Relaxed structures: MgCdZn2Te4

One point defect at a time was put into MgCdZn2Te4: Zn vacancy (site 1 of 2); Zn-on-Cd antisite. The perfect cell has 32 atoms. Its lattice was held, and the atoms relaxed.

MgCdZn2Te4 (Pm), relaxed in r2SCAN+D4:
{"group": "Pm", "cell": {"a": 7.341, "b": 4.432, "c": 7.647, "beta": 90.02}, "sites": [["Cd", "1b", 0.9946, 0.5, 0.6655], ["Mg", "1a", 0.9971, 0, 0.1681], ["Te", "1a", 0.1406, 0, 0.8374], ["Te", "1a", 0.6167, 0, 0.1674], ["Te", "1b", 0.14, 0.5, 0.3283], ["Te", "1b", 0.6106, 0.5, 0.6667], ["Zn", "1a", 0.5003, 0, 0.8343], ["Zn", "1b", 0.5001, 0.5, 0.3324]]}

A neutral Zn vacancy (site 1 of 2) in MgCdZn2Te4 (Pm), 32-atom cell, spin-polarized, relaxed in r2SCAN:
31
Lattice="-7.366 0 -7.6818 7.3684 0 -7.6841 7.3672 -8.9042 -0.0012" pbc="T T T"
Te 4.531 -4.472 -14.091
Mg -0.047 0 -14.055
Zn 3.693 -6.72 -12.811
Zn 3.695 -2.252 -12.79
Te 1.029 -2.224 -12.815
Cd 7.354 -6.801 -10.181
Te 4.508 -6.697 -10.231
Te -2.86 -2.207 -10.23
Te 4.468 -2.238 -10.249
Cd -0.014 -2.103 -10.18
Zn 3.686 -4.433 -8.99
Te 8.391 -4.459 -8.949
Te 1.024 -4.445 -8.948
Zn -3.725 0 -8.932
Te 1.338 0 -8.945
Mg -0.002 0 -6.529
Mg -0.021 -4.455 -6.381
Te 4.529 -4.432 -6.408
Mg 7.346 -4.449 -6.382
Te -2.828 0 -6.394
Te 4.534 0 -6.364
Te 8.392 -6.701 -5.175
Te 1.025 -2.203 -5.174
Te 1.028 -6.681 -5.132
Zn 3.694 -6.652 -5.107
Zn 3.692 -2.184 -5.128
Te 4.467 -6.666 -2.566
Cd 7.259 -6.659 -2.601
Cd -0.108 -2.246 -2.6
Zn 3.685 -4.471 -1.307
Te 0.994 0 -1.266

A neutral Zn vacancy (site 1 of 2) in MgCdZn2Te4 (Pm), 32-atom cell, spin-polarized, relaxed in PBEsol:
31
Lattice="-7.3147 0 -7.6131 7.3164 0 -7.6147 7.3155 -8.8353 -0.0008" pbc="T T T"
Te 4.479 -4.436 -13.959
Mg -0.089 0 -13.925
Zn 3.682 -6.686 -12.7
Te 1.03 -2.199 -12.682
Zn 3.68 -2.23 -12.653
Cd 7.3 -6.763 -10.07
Te 4.482 -6.646 -10.142
Te -2.833 -2.19 -10.141
Te 4.421 -2.169 -10.122
Cd -0.015 -2.073 -10.069
Te 1.024 -4.412 -8.882
Zn 3.674 -4.39 -8.92
Te 8.34 -4.423 -8.882
Zn -3.699 0 -8.854
Te 1.408 0 -8.891
Mg -0.007 0 -6.511
Te 4.452 0 -6.39
Mg -0.03 -4.417 -6.318
Te 4.478 -4.399 -6.345
Mg 7.285 -4.418 -6.319
Te -2.821 0 -6.333
Te 8.344 -6.66 -5.121
Te 1.029 -6.636 -5.068
Te 1.028 -2.175 -5.12
Zn 3.681 -2.15 -5.086
Zn 3.679 -6.605 -5.039
Cd 7.191 -6.609 -2.579
Cd -0.124 -2.226 -2.578
Te 4.421 -6.666 -2.509
Zn 3.674 -4.445 -1.306
Te 0.986 0 -1.258

A neutral Zn vacancy (site 1 of 2) in MgCdZn2Te4 (Pm), 32-atom cell, spin-polarized, relaxed in r2SCAN+D4:
31
Lattice="-7.3395 0 -7.646 7.3422 0 -7.6486 7.3408 -8.8643 -0.0013" pbc="T T T"
Te 4.514 -4.449 -14.022
Mg -0.058 0 -13.99
Zn 3.683 -6.695 -12.757
Te 1.027 -2.212 -12.758
Zn 3.685 -2.237 -12.724
Te 4.493 -6.665 -10.186
Te -2.848 -2.199 -10.185
Te 4.441 -2.202 -10.186
Cd 7.327 -6.775 -10.133
Cd -0.014 -2.089 -10.132
Te 1.021 -4.426 -8.907
Zn 3.677 -4.408 -8.949
Te 8.362 -4.438 -8.909
Zn -3.707 0 -8.891
Te 1.36 0 -8.907
Mg 0.002 0 -6.506
Mg -0.024 -4.433 -6.35
Te 4.513 -4.415 -6.375
Mg 7.317 -4.431 -6.352
Te -2.812 0 -6.365
Te 4.508 0 -6.366
Te 1.025 -6.653 -5.11
Te 8.363 -6.673 -5.149
Zn 3.684 -6.627 -5.077
Te 1.022 -2.191 -5.147
Zn 3.682 -2.17 -5.11
Cd 7.223 -6.633 -2.587
Cd -0.118 -2.232 -2.585
Te 4.439 -6.662 -2.539
Zn 3.675 -4.456 -1.302
Te 0.995 0 -1.256

A neutral Zn-on-Cd antisite in MgCdZn2Te4 (Pm), 32-atom cell, relaxed in r2SCAN:
32
Lattice="-7.366 0 -7.6818 7.3684 0 -7.6841 7.3672 -8.9042 -0.0012" pbc="T T T"
Mg 7.351 -8.871 -14.099
Te 4.535 -4.466 -14.069
Te 1.02 -2.207 -12.858
Zn 3.637 -6.678 -12.79
Zn 3.679 -2.225 -12.815
Te 4.505 -6.678 -10.242
Cd 7.339 -6.678 -10.244
Te -2.876 -2.213 -10.239
Cd -0.031 -2.226 -10.248
Te 4.491 -2.239 -10.241
Zn 3.634 -8.887 -8.969
Zn 11.098 -8.885 -8.967
Te 0.966 -4.555 -9.006
Zn 3.634 -4.47 -8.969
Te 8.433 -8.902 -8.922
Te 8.433 -4.454 -8.922
Mg 7.351 -8.892 -6.378
Te 11.901 -8.89 -6.387
Mg -0.017 -4.485 -6.414
Mg 7.351 -4.464 -6.378
Te 4.535 -4.448 -6.416
Te -2.832 -0.004 -6.415
Te 1.018 -2.245 -5.175
Te 1.069 -6.678 -5.139
Zn 3.734 -6.678 -5.111
Zn 3.678 -2.227 -5.132
Te 8.331 -6.678 -5.031
Te 4.657 -6.678 -2.563
Zn 7.361 -6.678 -2.569
Cd -0.032 -2.226 -2.565
Te 8.332 -8.802 -1.324
Zn 3.729 -4.471 -1.283

A neutral Zn-on-Cd antisite in MgCdZn2Te4 (Pm), 32-atom cell, relaxed in PBEsol:
32
Lattice="-7.3147 0 -7.6131 7.3164 0 -7.6147 7.3155 -8.8353 -0.0008" pbc="T T T"
Mg 7.291 -8.802 -13.969
Te 4.487 -4.432 -13.942
Zn 3.613 -6.626 -12.673
Te 1.019 -2.19 -12.733
Zn 3.657 -2.207 -12.695
Cd -0.032 -2.209 -10.153
Te 4.478 -6.626 -10.149
Cd 7.284 -6.626 -10.149
Te -2.85 -2.195 -10.146
Te 4.466 -2.222 -10.146
Zn 3.61 -8.819 -8.892
Te 8.379 -8.834 -8.854
Zn 11.024 -8.817 -8.891
Te 0.963 -4.518 -8.933
Zn 3.61 -4.434 -8.892
Te 8.379 -4.419 -8.854
Mg -0.026 -4.451 -6.354
Te 4.488 -4.413 -6.359
Te -2.827 -0.004 -6.358
Mg 7.292 -8.823 -6.323
Te 11.801 -8.821 -6.329
Mg 7.292 -4.43 -6.323
Te 1.071 -6.626 -5.083
Zn 3.714 -6.626 -5.061
Te 1.019 -2.227 -5.119
Zn 3.656 -2.21 -5.081
Te 8.279 -6.626 -4.979
Te 4.629 -6.626 -2.538
Zn 7.307 -6.626 -2.544
Cd -0.033 -2.208 -2.539
Te 8.278 -8.735 -1.32
Zn 3.707 -4.436 -1.277

A neutral Zn-on-Cd antisite in MgCdZn2Te4 (Pm), 32-atom cell, relaxed in r2SCAN+D4:
32
Lattice="-7.3395 0 -7.646 7.3422 0 -7.6486 7.3408 -8.8643 -0.0013" pbc="T T T"
Mg 7.323 -8.831 -14.032
Te 4.519 -4.447 -14.003
Te 1.017 -2.197 -12.8
Zn 3.667 -2.215 -12.756
Zn 3.623 -6.648 -12.732
Te 4.488 -6.648 -10.194
Cd 7.309 -6.648 -10.196
Te -2.866 -2.203 -10.192
Cd -0.033 -2.214 -10.2
Te 4.474 -2.23 -10.193
Te 0.963 -4.534 -8.963
Te 8.406 -8.862 -8.88
Zn 3.62 -8.848 -8.927
Zn 11.061 -8.844 -8.926
Zn 3.62 -4.449 -8.927
Te 8.406 -4.435 -8.88
Te 11.859 -8.85 -6.357
Mg -0.019 -4.466 -6.383
Te 4.52 -4.428 -6.387
Te -2.821 -0.005 -6.386
Mg 7.322 -8.852 -6.349
Mg 7.322 -4.444 -6.349
Te 1.016 -2.236 -5.153
Te 1.068 -6.648 -5.116
Zn 3.723 -6.648 -5.087
Zn 3.666 -2.217 -5.108
Te 8.301 -6.648 -5.009
Te 4.642 -6.648 -2.551
Zn 7.334 -6.648 -2.557
Cd -0.034 -2.218 -2.553
Te 8.302 -8.763 -1.317
Zn 3.719 -4.452 -1.278
